Relaxed structures: YB4

In YB4, one B atom in 32 (site 1 of 3) was replaced by N or O. All runs used one cell of 40 atoms, in which the atoms and the lattice relaxed.

YB4 (P4/mbm), relaxed in HSE12s:
{"group": "P4/mbm", "cell": {"a": 7.075, "c": 4.002}, "sites": [["B", "4e", 0, 0, 0.2034], ["B", "4h", 0.087, 0.413, 0.5], ["B", "8j", 0.0385, 0.1755, 0.5], ["Y", "4g", 0.1822, 0.6822, 0]]}

N substituting for B (site 1 of 3) in YB4 (P4/mbm), 1 in 32, relaxed in r2SCAN:
{"group": "I4", "cell": {"a": 10.057, "c": 7.947}, "sites": [["B", "2a", 0, 0, 0.0927], ["B", "2a", 0, 0, 0.3942], ["B", "2a", 0, 0, 0.6013], ["B", "4b", 0, 0.5, 0.1023], ["B", "4b", 0, 0.5, 0.3996], ["B", "8c", 0.0683, 0.3929, 0.7514], ["B", "8c", 0.0687, 0.3928, 0.251], ["B", "8c", 0.0688, 0.1087, 0.747], ["B", "8c", 0.0691, 0.1077, 0.2444], ["B", "8c", 0.1618, 0.2495, 0.7546], ["B", "8c", 0.1624, 0.2504, 0.2505], ["N", "2a", 0, 0, 0.904], ["Y", "8c", 0.0674, 0.7498, 0.5003], ["Y", "8c", 0.0687, 0.7458, 0.0017]]}

N substituting for B (site 1 of 3) in YB4 (P4/mbm), 1 in 32, relaxed in PBEsol:
{"group": "I4", "cell": {"a": 10.005, "c": 7.882}, "sites": [["B", "2a", 0, 0, 0.3997], ["B", "2a", 0, 0, 0.6071], ["B", "2a", 0, 0, 0.9103], ["B", "4b", 0, 0.5, 0.1], ["B", "4b", 0, 0.5, 0.3974], ["B", "8c", 0.0683, 0.6078, 0.2482], ["B", "8c", 0.0689, 0.8916, 0.2519], ["B", "8c", 0.0689, 0.6078, 0.7487], ["B", "8c", 0.0694, 0.892, 0.7572], ["B", "8c", 0.1624, 0.7508, 0.2439], ["B", "8c", 0.163, 0.7496, 0.7492], ["N", "2a", 0, 0, 0.1007], ["Y", "8c", 0.0664, 0.2506, 0.5005], ["Y", "8c", 0.0684, 0.256, 0.9971]]}

N substituting for B (site 1 of 3) in YB4 (P4/mbm), 1 in 32, relaxed in r2SCAN+rVV10:
{"group": "I4", "cell": {"a": 10.046, "c": 7.934}, "sites": [["B", "2a", 0, 0, 0.0925], ["B", "2a", 0, 0, 0.3942], ["B", "2a", 0, 0, 0.6012], ["B", "4b", 0, 0.5, 0.1022], ["B", "4b", 0, 0.5, 0.3997], ["B", "8c", 0.0683, 0.3928, 0.7514], ["B", "8c", 0.0688, 0.3927, 0.251], ["B", "8c", 0.0688, 0.1087, 0.7471], ["B", "8c", 0.0691, 0.1078, 0.2443], ["B", "8c", 0.1619, 0.2495, 0.7548], ["B", "8c", 0.1625, 0.2504, 0.2506], ["N", "2a", 0, 0, 0.9037], ["Y", "8c", 0.0673, 0.7498, 0.5003], ["Y", "8c", 0.0687, 0.7458, 0.0017]]}

N substituting for B (site 1 of 3) in YB4 (P4/mbm), 1 in 32, relaxed in HSE06:
{"group": "I4", "cell": {"a": 10.028, "c": 7.911}, "sites": [["B", "2a", 0, 0, 0.0899], ["B", "2a", 0, 0, 0.3929], ["B", "2a", 0, 0, 0.6005], ["B", "4b", 0, 0.5, 0.1028], ["B", "4b", 0, 0.5, 0.3999], ["B", "8c", 0.068, 0.3927, 0.7518], ["B", "8c", 0.0685, 0.1081, 0.7479], ["B", "8c", 0.0686, 0.3927, 0.2514], ["B", "8c", 0.0691, 0.1076, 0.2429], ["B", "8c", 0.1621, 0.2493, 0.7555], ["B", "8c", 0.1628, 0.2504, 0.2506], ["N", "2a", 0, 0, 0.8996], ["Y", "8c", 0.0673, 0.7497, 0.5002], ["Y", "8c", 0.0693, 0.7446, 0.0026]]}

N substituting for B (site 1 of 3) in YB4 (P4/mbm), 1 in 32, relaxed in HSE12s:
{"group": "I4", "cell": {"a": 10.017, "c": 7.902}, "sites": [["B", "2a", 0, 0, 0.3996], ["B", "2a", 0, 0, 0.6073], ["B", "2a", 0, 0, 0.9108], ["B", "4b", 0, 0.5, 0.1], ["B", "4b", 0, 0.5, 0.3972], ["B", "8c", 0.068, 0.6073, 0.2481], ["B", "8c", 0.0684, 0.8921, 0.2518], ["B", "8c", 0.0685, 0.6072, 0.7486], ["B", "8c", 0.0691, 0.8925, 0.7574], ["B", "8c", 0.162, 0.7508, 0.2443], ["B", "8c", 0.1627, 0.7496, 0.7494], ["N", "2a", 0, 0, 0.1012], ["Y", "8c", 0.0672, 0.2504, 0.4999], ["Y", "8c", 0.0693, 0.2556, 0.9972]]}

O substituting for B (site 1 of 3) in YB4 (P4/mbm), 1 in 32, relaxed in r2SCAN:
{"group": "I4", "cell": {"a": 10.027, "c": 8.231}, "sites": [["B", "2a", 0, 0, 0.1351], ["B", "2a", 0, 0, 0.4035], ["B", "2a", 0, 0, 0.5994], ["B", "4b", 0, 0.5, 0.0992], ["B", "4b", 0, 0.5, 0.3957], ["B", "8c", 0.069, 0.1108, 0.7291], ["B", "8c", 0.0694, 0.394, 0.2484], ["B", "8c", 0.0702, 0.3948, 0.7471], ["B", "8c", 0.0705, 0.109, 0.2635], ["B", "8c", 0.1614, 0.2502, 0.745], ["B", "8c", 0.1639, 0.2509, 0.2502], ["O", "2a", 0, 0, 0.9721], ["Y", "8c", 0.0624, 0.7603, 0.9878], ["Y", "8c", 0.0699, 0.7516, 0.504]]}

O substituting for B (site 1 of 3) in YB4 (P4/mbm), 1 in 32, relaxed in PBEsol:
{"group": "I4", "cell": {"a": 9.987, "c": 8.111}, "sites": [["B", "2a", 0, 0, 0.1285], ["B", "2a", 0, 0, 0.4025], ["B", "2a", 0, 0, 0.6022], ["B", "4b", 0, 0.5, 0.0994], ["B", "4b", 0, 0.5, 0.3965], ["B", "8c", 0.0697, 0.3936, 0.2487], ["B", "8c", 0.0698, 0.1122, 0.7304], ["B", "8c", 0.0702, 0.3943, 0.7479], ["B", "8c", 0.0703, 0.1093, 0.2607], ["B", "8c", 0.1622, 0.2505, 0.7463], ["B", "8c", 0.1638, 0.2509, 0.2506], ["O", "2a", 0, 0, 0.9613], ["Y", "8c", 0.0628, 0.757, 0.9911], ["Y", "8c", 0.0684, 0.7511, 0.5028]]}

O substituting for B (site 1 of 3) in YB4 (P4/mbm), 1 in 32, relaxed in r2SCAN+rVV10:
{"group": "I4", "cell": {"a": 10.017, "c": 8.208}, "sites": [["B", "2a", 0, 0, 0.1343], ["B", "2a", 0, 0, 0.4034], ["B", "2a", 0, 0, 0.5998], ["B", "4b", 0, 0.5, 0.0992], ["B", "4b", 0, 0.5, 0.3958], ["B", "8c", 0.0691, 0.1111, 0.7292], ["B", "8c", 0.0695, 0.3939, 0.2484], ["B", "8c", 0.0702, 0.3947, 0.7472], ["B", "8c", 0.0705, 0.1091, 0.2631], ["B", "8c", 0.1615, 0.2503, 0.7451], ["B", "8c", 0.1638, 0.2509, 0.2502], ["O", "2a", 0, 0, 0.9707], ["Y", "8c", 0.0624, 0.76, 0.9886], ["Y", "8c", 0.0697, 0.7514, 0.5036]]}

O substituting for B (site 1 of 3) in YB4 (P4/mbm), 1 in 32, relaxed in HSE06:
{"group": "I4", "cell": {"a": 10.0, "c": 8.209}, "sites": [["B", "2a", 0, 0, 0.1343], ["B", "2a", 0, 0, 0.4033], ["B", "2a", 0, 0, 0.599], ["B", "4b", 0, 0.5, 0.0994], ["B", "4b", 0, 0.5, 0.3955], ["B", "8c", 0.0687, 0.1107, 0.7295], ["B", "8c", 0.0694, 0.3941, 0.2484], ["B", "8c", 0.0703, 0.3949, 0.7472], ["B", "8c", 0.0704, 0.1088, 0.2632], ["B", "8c", 0.1616, 0.2503, 0.7447], ["B", "8c", 0.1642, 0.2509, 0.2502], ["O", "2a", 0, 0, 0.9716], ["Y", "8c", 0.0626, 0.7606, 0.9874], ["Y", "8c", 0.0697, 0.7523, 0.5049]]}

O substituting for B (site 1 of 3) in YB4 (P4/mbm), 1 in 32, relaxed in HSE12s:
{"group": "I4", "cell": {"a": 9.988, "c": 8.209}, "sites": [["B", "2a", 0, 0, 0.1346], ["B", "2a", 0, 0, 0.4035], ["B", "2a", 0, 0, 0.5988], ["B", "4b", 0, 0.5, 0.0994], ["B", "4b", 0, 0.5, 0.3954], ["B", "8c", 0.0687, 0.1105, 0.7294], ["B", "8c", 0.0694, 0.3941, 0.2483], ["B", "8c", 0.0702, 0.3949, 0.7472], ["B", "8c", 0.0703, 0.1087, 0.2635], ["B", "8c", 0.1615, 0.2502, 0.7444], ["B", "8c", 0.1641, 0.2508, 0.2501], ["O", "2a", 0, 0, 0.9729], ["Y", "8c", 0.0623, 0.761, 0.9874], ["Y", "8c", 0.0696, 0.7522, 0.5048]]}
